Relaxed structures: AlSiCN

In AlSiCN, every Al atom was replaced by Ga or In. Each began in the structure of AlSiCN, and the atoms and the lattice relaxed within its symmetry.

AlSiCN (P3m1), relaxed in TM (VASP):
{"group": "P3m1", "cell": {"a": 3.086, "c": 5.016}, "sites": [["Al", "1a", 0, 0, 0.9999], ["C", "1a", 0, 0, 0.6019], ["N", "1b", "1/3", "2/3", 0.1295], ["Si", "1b", "1/3", "2/3", 0.4901]]}

GaSiCN (P3m1), relaxed in WC (GPAW):
{"group": "P3m1", "cell": {"a": 3.136, "c": 5.161}, "sites": [["C", "1a", 0, 0, 0.5982], ["Ga", "1a", 0, 0, 0.9911], ["N", "1b", "1/3", "2/3", 0.1424], ["Si", "1b", "1/3", "2/3", 0.4896]]}

GaSiCN (P3m1), relaxed in TM (VASP):
{"group": "P3m1", "cell": {"a": 3.111, "c": 5.126}, "sites": [["C", "1a", 0, 0, 0.5998], ["Ga", "1a", 0, 0, 0.9911], ["N", "1b", "1/3", "2/3", 0.1408], ["Si", "1b", "1/3", "2/3", 0.4896]]}

GaSiCN (P3m1), relaxed in HSE06 (VASP):
{"group": "P3m1", "cell": {"a": 3.112, "c": 5.107}, "sites": [["C", "1a", 0, 0, 0.6], ["Ga", "1a", 0, 0, 0.9925], ["N", "1b", "1/3", "2/3", 0.1398], ["Si", "1b", "1/3", "2/3", 0.489]]}

InSiCN (P3m1), relaxed in TM (VASP):
{"group": "P3m1", "cell": {"a": 3.242, "c": 5.501}, "sites": [["C", "1a", 0, 0, 0.5838], ["In", "1a", 0, 0, 0.9845], ["N", "1b", "1/3", "2/3", 0.1674], ["Si", "1b", "1/3", "2/3", 0.4856]]}

GaSiCN (P3m1), held on the lattice of AlSiCN, relaxed in WC (GPAW):
{"group": "P3m1", "cell": {"a": 3.099, "c": 5.038}, "sites": [["C", "1a", 0, 0, 0.5976], ["Ga", "1a", 0, 0, 0.9912], ["N", "1b", "1/3", "2/3", 0.1413], ["Si", "1b", "1/3", "2/3", 0.4913]]}

GaSiCN (P3m1), held on the lattice of AlSiCN, relaxed in TM (VASP):
{"group": "P3m1", "cell": {"a": 3.086, "c": 5.016}, "sites": [["C", "1a", 0, 0, 0.5993], ["Ga", "1a", 0, 0, 0.9919], ["N", "1b", "1/3", "2/3", 0.1391], ["Si", "1b", "1/3", "2/3", 0.491]]}

GaSiCN (P3m1), held on the lattice of AlSiCN, relaxed in HSE06 (VASP):
{"group": "P3m1", "cell": {"a": 3.086, "c": 5.012}, "sites": [["C", "1a", 0, 0, 0.5998], ["Ga", "1a", 0, 0, 0.9928], ["N", "1b", "1/3", "2/3", 0.1385], ["Si", "1b", "1/3", "2/3", 0.4902]]}
